Relaxed structures: Ba2Bi

In Ba2Bi, one Bi atom in 10 was replaced by As, Sn or Pb. All runs used one cell of 30 atoms, in which the atoms and the lattice relaxed.

Ba2Bi (I4/mmm), relaxed in r2SCAN:
{"group": "I4/mmm", "cell": {"a": 5.322, "c": 19.266}, "sites": [["Ba", "4c", 0, 0.5, 0], ["Ba", "4e", 0, 0, 0.1795], ["Bi", "4e", 0, 0, 0.3657]]}

Ba2Bi (I4/mmm), relaxed in HSE06:
{"group": "I4/mmm", "cell": {"a": 5.338, "c": 19.191}, "sites": [["Ba", "4c", 0, 0.5, 0], ["Ba", "4e", 0, 0, 0.1797], ["Bi", "4e", 0, 0, 0.3661]]}

As substituting for Bi in Ba2Bi (I4/mmm), 1 in 10, relaxed in r2SCAN:
{"group": "I4", "cell": {"a": 11.843, "c": 19.137}, "sites": [["As", "2a", 0, 0, 0.1704], ["Ba", "2a", 0, 0, 0.6206], ["Ba", "2a", 0, 0, 0.9894], ["Ba", "4b", 0, 0.5, 0.3008], ["Ba", "8c", 0.0981, 0.2981, 0.4787], ["Ba", "8c", 0.0983, 0.8052, 0.2945], ["Ba", "8c", 0.0987, 0.2973, 0.1209], ["Ba", "8c", 0.0997, 0.8015, 0.8018], ["Bi", "2a", 0, 0, 0.4332], ["Bi", "8c", 0.1, 0.3002, 0.6654], ["Bi", "8c", 0.1014, 0.2998, 0.935]]}

As substituting for Bi in Ba2Bi (I4/mmm), 1 in 10, relaxed in PBEsol:
{"group": "I4", "cell": {"a": 11.566, "c": 18.916}, "sites": [["As", "2a", 0, 0, 0.5713], ["Ba", "2a", 0, 0, 0.0197], ["Ba", "2a", 0, 0, 0.3894], ["Ba", "4b", 0, 0.5, 0.2007], ["Ba", "8c", 0.098, 0.2988, 0.8793], ["Ba", "8c", 0.0981, 0.2958, 0.5205], ["Ba", "8c", 0.0983, 0.8065, 0.6947], ["Ba", "8c", 0.0986, 0.8019, 0.2015], ["Bi", "2a", 0, 0, 0.8328], ["Bi", "8c", 0.0999, 0.3003, 0.066], ["Bi", "8c", 0.102, 0.2997, 0.3343]]}

As substituting for Bi in Ba2Bi (I4/mmm), 1 in 10, relaxed in HSE06:
{"group": "I4", "cell": {"a": 11.886, "c": 19.062}, "sites": [["As", "2a", 0, 0, 0.171], ["Ba", "2a", 0, 0, 0.6206], ["Ba", "2a", 0, 0, 0.9902], ["Ba", "4b", 0, 0.5, 0.3012], ["Ba", "8c", 0.0981, 0.8051, 0.2939], ["Ba", "8c", 0.0982, 0.2975, 0.4786], ["Ba", "8c", 0.0991, 0.299, 0.1206], ["Ba", "8c", 0.1001, 0.8014, 0.8022], ["Bi", "2a", 0, 0, 0.4326], ["Bi", "8c", 0.0999, 0.3001, 0.6657], ["Bi", "8c", 0.1013, 0.2998, 0.9347]]}

Sn substituting for Bi in Ba2Bi (I4/mmm), 1 in 10, relaxed in r2SCAN:
{"group": "I4", "cell": {"a": 11.933, "c": 19.214}, "sites": [["Ba", "2a", 0, 0, 0.6218], ["Ba", "2a", 0, 0, 0.9828], ["Ba", "4b", 0, 0.5, 0.2992], ["Ba", "8c", 0.098, 0.2991, 0.4799], ["Ba", "8c", 0.0985, 0.8022, 0.2972], ["Ba", "8c", 0.0986, 0.2948, 0.1199], ["Ba", "8c", 0.1017, 0.8007, 0.8013], ["Bi", "2a", 0, 0, 0.4353], ["Bi", "8c", 0.0978, 0.2989, 0.6664], ["Bi", "8c", 0.0998, 0.3014, 0.9339], ["Sn", "2a", 0, 0, 0.167]]}

Sn substituting for Bi in Ba2Bi (I4/mmm), 1 in 10, relaxed in PBEsol:
{"group": "I4", "cell": {"a": 11.642, "c": 19.008}, "sites": [["Ba", "2a", 0, 0, 0.621], ["Ba", "2a", 0, 0, 0.9834], ["Ba", "4b", 0, 0.5, 0.2992], ["Ba", "8c", 0.0985, 0.299, 0.4804], ["Ba", "8c", 0.0987, 0.8019, 0.2972], ["Ba", "8c", 0.0989, 0.2959, 0.1194], ["Ba", "8c", 0.1015, 0.8008, 0.8014], ["Bi", "2a", 0, 0, 0.4343], ["Bi", "8c", 0.0978, 0.2989, 0.6669], ["Bi", "8c", 0.0996, 0.3014, 0.9334], ["Sn", "2a", 0, 0, 0.1679]]}

Sn substituting for Bi in Ba2Bi (I4/mmm), 1 in 10, relaxed in HSE06:
{"group": "I4", "cell": {"a": 11.972, "c": 19.143}, "sites": [["Ba", "2a", 0, 0, 0.6217], ["Ba", "2a", 0, 0, 0.9827], ["Ba", "4b", 0, 0.5, 0.2992], ["Ba", "8c", 0.0978, 0.2992, 0.4801], ["Ba", "8c", 0.0983, 0.8022, 0.2973], ["Ba", "8c", 0.0986, 0.2944, 0.1197], ["Ba", "8c", 0.1018, 0.8004, 0.8012], ["Bi", "2a", 0, 0, 0.4351], ["Bi", "8c", 0.0978, 0.2988, 0.6668], ["Bi", "8c", 0.0998, 0.3015, 0.9336], ["Sn", "2a", 0, 0, 0.1673]]}

Pb substituting for Bi in Ba2Bi (I4/mmm), 1 in 10, relaxed in r2SCAN:
{"group": "I4", "cell": {"a": 11.941, "c": 19.225}, "sites": [["Ba", "2a", 0, 0, 0.6217], ["Ba", "2a", 0, 0, 0.9822], ["Ba", "4b", 0, 0.5, 0.2993], ["Ba", "8c", 0.0984, 0.2992, 0.48], ["Ba", "8c", 0.0987, 0.8017, 0.2977], ["Ba", "8c", 0.099, 0.296, 0.1198], ["Ba", "8c", 0.1017, 0.8007, 0.8012], ["Bi", "2a", 0, 0, 0.4354], ["Bi", "8c", 0.0977, 0.2988, 0.6664], ["Bi", "8c", 0.0997, 0.3016, 0.9338], ["Pb", "2a", 0, 0, 0.1665]]}

Pb substituting for Bi in Ba2Bi (I4/mmm), 1 in 10, relaxed in PBEsol:
{"group": "I4", "cell": {"a": 11.653, "c": 19.02}, "sites": [["Ba", "2a", 0, 0, 0.621], ["Ba", "2a", 0, 0, 0.9825], ["Ba", "4b", 0, 0.5, 0.2992], ["Ba", "8c", 0.099, 0.8012, 0.2978], ["Ba", "8c", 0.099, 0.2991, 0.4805], ["Ba", "8c", 0.0994, 0.2973, 0.1193], ["Ba", "8c", 0.1017, 0.8007, 0.8013], ["Bi", "2a", 0, 0, 0.4344], ["Bi", "8c", 0.0979, 0.2988, 0.6669], ["Bi", "8c", 0.0994, 0.3015, 0.9333], ["Pb", "2a", 0, 0, 0.1672]]}

Pb substituting for Bi in Ba2Bi (I4/mmm), 1 in 10, relaxed in HSE06:
{"group": "I4", "cell": {"a": 11.981, "c": 19.155}, "sites": [["Ba", "2a", 0, 0, 0.6217], ["Ba", "2a", 0, 0, 0.9821], ["Ba", "4b", 0, 0.5, 0.2993], ["Ba", "8c", 0.0983, 0.2992, 0.4801], ["Ba", "8c", 0.0985, 0.8016, 0.2978], ["Ba", "8c", 0.0991, 0.2958, 0.1196], ["Ba", "8c", 0.1018, 0.8005, 0.8012], ["Bi", "2a", 0, 0, 0.4352], ["Bi", "8c", 0.0976, 0.2988, 0.6668], ["Bi", "8c", 0.0998, 0.3016, 0.9335], ["Pb", "2a", 0, 0, 0.1668]]}
